Relaxed structures: Ba2SrWO6

Biaxial strain was applied to Ba2SrWO6 in the (010) plane. Positive strain is tensile. The atoms and the rest of the lattice relaxed, so that the only stress is the imposed one.

Ba2SrWO6 (C2/m), relaxed in HSE06 (VASP):
{"group": "C2/m", "cell": {"a": 10.428, "b": 6.036, "c": 6.13, "beta": 124.89}, "sites": [["Ba", "4i", 0.2474, 0, 0.7389], ["O", "4i", 0.2173, 0.5, 0.7933], ["O", "8j", 0.0426, 0.2753, 0.3261], ["Sr", "2a", 0, 0, 0], ["W", "2d", 0, 0.5, 0.5]]}

Ba2SrWO6 (C2/m), relaxed in PBEsol (Quantum ESPRESSO):
{"group": "C2/m", "cell": {"a": 10.379, "b": 5.999, "c": 6.117, "beta": 124.9}, "sites": [["Ba", "4i", 0.2474, 0, 0.7392], ["O", "4i", 0.2193, 0.5, 0.7952], ["O", "8j", 0.043, 0.273, 0.3249], ["Sr", "2a", 0, 0, 0], ["W", "2d", 0, 0.5, 0.5]]}

Ba2SrWO6 (C2/m), relaxed in LDA (SIESTA):
{"group": "C2/m", "cell": {"a": 10.291, "b": 5.937, "c": 6.077, "beta": 124.92}, "sites": [["Ba", "4i", 0.2473, 0, 0.7397], ["O", "4i", 0.2197, 0.5, 0.7969], ["O", "8j", 0.0439, 0.2721, 0.3257], ["Sr", "2a", 0, 0, 0], ["W", "2d", 0, 0.5, 0.5]]}

Ba2SrWO6 (C2/m), +0.75% biaxial strain in the (010) plane, relaxed in HSE06 (VASP):
{"group": "C2/m", "cell": {"a": 10.506, "b": 5.997, "c": 6.176, "beta": 124.88}, "sites": [["Ba", "4i", 0.2462, 0, 0.7379], ["O", "4i", 0.2164, 0.5, 0.7918], ["O", "8j", 0.0425, 0.274, 0.3275], ["Sr", "2a", 0, 0, 0], ["W", "2d", 0, 0.5, 0.5]]}

Ba2SrWO6 (C2/m), +0.75% biaxial strain in the (010) plane, relaxed in PBEsol (Quantum ESPRESSO):
{"group": "C2/m", "cell": {"a": 10.458, "b": 5.96, "c": 6.163, "beta": 124.9}, "sites": [["Ba", "4i", 0.2465, 0, 0.7385], ["O", "4i", 0.2184, 0.5, 0.794], ["O", "8j", 0.0429, 0.2719, 0.3262], ["Sr", "2a", 0, 0, 0], ["W", "2d", 0, 0.5, 0.5]]}

Ba2SrWO6 (C2/m), +0.75% biaxial strain in the (010) plane, relaxed in r2SCAN (VASP):
{"group": "C2/m", "cell": {"a": 10.535, "b": 6.006, "c": 6.196, "beta": 125.01}, "sites": [["Ba", "4i", 0.2467, 0, 0.7397], ["O", "4i", 0.2177, 0.5, 0.7915], ["O", "8j", 0.0414, 0.2733, 0.3255], ["Sr", "2a", 0, 0, 0], ["W", "2d", 0, 0.5, 0.5]]}

Ba2SrWO6 (C2/m), +0.75% biaxial strain in the (010) plane, relaxed in LDA (SIESTA):
{"group": "C2/m", "cell": {"a": 10.368, "b": 5.9, "c": 6.123, "beta": 124.92}, "sites": [["Ba", "4i", 0.2466, 0, 0.7392], ["O", "4i", 0.2189, 0.5, 0.7956], ["O", "8j", 0.0438, 0.271, 0.327], ["Sr", "2a", 0, 0, 0], ["W", "2d", 0, 0.5, 0.5]]}

Ba2SrWO6 (C2/m), +1.5% biaxial strain in the (010) plane, relaxed in HSE06 (VASP):
{"group": "C2/m", "cell": {"a": 10.584, "b": 5.96, "c": 6.222, "beta": 124.88}, "sites": [["Ba", "4i", 0.2448, 0, 0.7368], ["O", "4i", 0.2155, 0.5, 0.7903], ["O", "8j", 0.0423, 0.2728, 0.3286], ["Sr", "2a", 0, 0, 0], ["W", "2d", 0, 0.5, 0.5]]}

Ba2SrWO6 (C2/m), +1.5% biaxial strain in the (010) plane, relaxed in PBEsol (Quantum ESPRESSO):
{"group": "C2/m", "cell": {"a": 10.536, "b": 5.923, "c": 6.209, "beta": 124.9}, "sites": [["Ba", "4i", 0.2456, 0, 0.7378], ["O", "4i", 0.2174, 0.5, 0.7927], ["O", "8j", 0.0429, 0.2707, 0.3274], ["Sr", "2a", 0, 0, 0], ["W", "2d", 0, 0.5, 0.5]]}

Ba2SrWO6 (C2/m), +1.5% biaxial strain in the (010) plane, relaxed in r2SCAN (VASP):
{"group": "C2/m", "cell": {"a": 10.614, "b": 5.969, "c": 6.242, "beta": 125.01}, "sites": [["Ba", "4i", 0.2455, 0, 0.7387], ["O", "4i", 0.2168, 0.5, 0.7901], ["O", "8j", 0.0412, 0.2721, 0.3268], ["Sr", "2a", 0, 0, 0], ["W", "2d", 0, 0.5, 0.5]]}

Ba2SrWO6 (C2/m), +1.5% biaxial strain in the (010) plane, relaxed in LDA (SIESTA):
{"group": "C2/m", "cell": {"a": 10.445, "b": 5.864, "c": 6.168, "beta": 124.92}, "sites": [["Ba", "4i", 0.2459, 0, 0.7386], ["O", "4i", 0.218, 0.5, 0.7943], ["O", "8j", 0.0437, 0.2698, 0.3281], ["Sr", "2a", 0, 0, 0], ["W", "2d", 0, 0.5, 0.5]]}

Ba2SrWO6 (C2/m), +2.25% biaxial strain in the (010) plane, relaxed in HSE06 (VASP):
{"group": "C2/m", "cell": {"a": 10.662, "b": 5.923, "c": 6.268, "beta": 124.88}, "sites": [["Ba", "4i", 0.2432, 0, 0.7356], ["O", "4i", 0.2146, 0.5, 0.7886], ["O", "8j", 0.0419, 0.2715, 0.3296], ["Sr", "2a", 0, 0, 0], ["W", "2d", 0, 0.5, 0.5]]}

Ba2SrWO6 (C2/m), +2.25% biaxial strain in the (010) plane, relaxed in PBEsol (Quantum ESPRESSO):
{"group": "C2/m", "cell": {"a": 10.613, "b": 5.887, "c": 6.255, "beta": 124.9}, "sites": [["Ba", "4i", 0.2441, 0, 0.7367], ["O", "4i", 0.2166, 0.5, 0.791], ["O", "8j", 0.0425, 0.2695, 0.3284], ["Sr", "2a", 0, 0, 0], ["W", "2d", 0, 0.5, 0.5]]}

Ba2SrWO6 (C2/m), +2.25% biaxial strain in the (010) plane, relaxed in r2SCAN (VASP):
{"group": "C2/m", "cell": {"a": 10.692, "b": 5.932, "c": 6.288, "beta": 125.01}, "sites": [["Ba", "4i", 0.2441, 0, 0.7376], ["O", "4i", 0.216, 0.5, 0.7885], ["O", "8j", 0.0409, 0.2708, 0.3277], ["Sr", "2a", 0, 0, 0], ["W", "2d", 0, 0.5, 0.5]]}

Ba2SrWO6 (C2/m), +2.25% biaxial strain in the (010) plane, relaxed in LDA (SIESTA):
{"group": "C2/m", "cell": {"a": 10.522, "b": 5.83, "c": 6.214, "beta": 124.92}, "sites": [["Ba", "4i", 0.2448, 0, 0.7377], ["O", "4i", 0.2171, 0.5, 0.7928], ["O", "8j", 0.0435, 0.2687, 0.3292], ["Sr", "2a", 0, 0, 0], ["W", "2d", 0, 0.5, 0.5]]}

Ba2SrWO6 (C2/m), +2.25% biaxial strain in the (010) plane, other dimensions held, relaxed in HSE06 (VASP):
{"group": "C2/m", "cell": {"a": 10.662, "b": 6.035, "c": 6.268, "beta": 124.88}, "sites": [["Ba", "4i", 0.2439, 0, 0.7347], ["O", "4i", 0.2144, 0.5, 0.7884], ["O", "8j", 0.0419, 0.2743, 0.3291], ["Sr", "2a", 0, 0, 0], ["W", "2d", 0, 0.5, 0.5]]}

Ba2SrWO6 (C2/m), +2.25% biaxial strain in the (010) plane, other dimensions held, relaxed in PBEsol (Quantum ESPRESSO):
{"group": "C2/m", "cell": {"a": 10.613, "b": 5.999, "c": 6.255, "beta": 124.9}, "sites": [["Ba", "4i", 0.2447, 0, 0.7356], ["O", "4i", 0.2163, 0.5, 0.7911], ["O", "8j", 0.0426, 0.2723, 0.3281], ["Sr", "2a", 0, 0, 0], ["W", "2d", 0, 0.5, 0.5]]}

Ba2SrWO6 (C2/m), +2.25% biaxial strain in the (010) plane, other dimensions held, relaxed in r2SCAN (VASP):
{"group": "C2/m", "cell": {"a": 10.692, "b": 6.045, "c": 6.288, "beta": 125.01}, "sites": [["Ba", "4i", 0.2446, 0, 0.7367], ["O", "4i", 0.2158, 0.5, 0.7882], ["O", "8j", 0.0408, 0.2736, 0.3272], ["Sr", "2a", 0, 0, 0], ["W", "2d", 0, 0.5, 0.5]]}

Ba2SrWO6 (C2/m), +2.25% biaxial strain in the (010) plane, other dimensions held, relaxed in LDA (SIESTA):
{"group": "C2/m", "cell": {"a": 10.522, "b": 5.937, "c": 6.214, "beta": 124.92}, "sites": [["Ba", "4i", 0.2449, 0, 0.7365], ["O", "4i", 0.217, 0.5, 0.7925], ["O", "8j", 0.0433, 0.2713, 0.3285], ["Sr", "2a", 0, 0, 0], ["W", "2d", 0, 0.5, 0.5]]}
